Computed properties of Sn3Se4 (Pbam)

Sn3Se4 was built from Pb3O4 (Pbam) by replacing O by Se, then replacing Pb by Sn.

How was it computed?
PBEsol: plane-wave DFT (GPAW), gave the structure
MACE-MPA-0: machine-learned potential, relaxed for itself
r2SCAN: meta-GGA DFT (VASP), at the PBEsol geometry
mBEEF: meta-GGA DFT (VASP), at the PBEsol geometry

Computing times, on virtual CPUs of a shared Intel Xeon server
Method | k-points | One run
PBEsol (GPAW) | 4×3×7 | 2.7 min on 6 CPUs
r2SCAN (VASP) | 4×3×7 | not given
mBEEF (VASP) | 4×3×7 | not given
HSE06 (VASP) | 2×2×4 | not given
MACE-MPA-0 | n/a | under 1 s on 1 CPU
One run is the wall time to compute the 14-atom cell from scratch, at fixed geometry with those k-points, plus any analysis of its bands, orbitals and charges, which differs between methods.

mBEEF is a meta-GGA that was fitted to molecules, solids and adsorption together. The density of states is a broadened average over interpolated bands, and can be 20% or more from the value at the Fermi level itself.

Where are the atoms?
data_Sn3Se4
_symmetry_space_group_name_H-M 'Pbam'
_symmetry_Int_Tables_number 55
_cell_length_a 8.118
_cell_length_b 11.736
_cell_length_c 4.029
_cell_angle_alpha 90
_cell_angle_beta 90
_cell_angle_gamma 90
loop_
_atom_site_label
_atom_site_fract_x
_atom_site_fract_y
_atom_site_fract_z
Se1 0.121 0.2141 0
Se2 0.2862 0.4359 0.5
Sn1 0 0 0
Sn2 0.3745 0.2077 0.5

What is known of its stability?
At 0 K, MACE-MPA-0 finds no imaginary vibration in a supercell of 28 atoms.

What does the calculation predict?
Property | Method and value
Formation energy (eV/atom) | PBEsol gives −0.389, MACE-MPA-0 gives −0.395
Volume per atom (Å³) | PBEsol gives 27.42, MACE-MPA-0 gives 30.73
Bulk modulus (GPa) | MACE-MPA-0 gives 20
Density of states within 0.4 eV of E_F (states/eV per atom) | PBEsol gives 0.16, r2SCAN gives 0.11, mBEEF gives 0.11

It has no band gap in PBEsol, and the states at the Fermi level are mainly Se p and Sn s.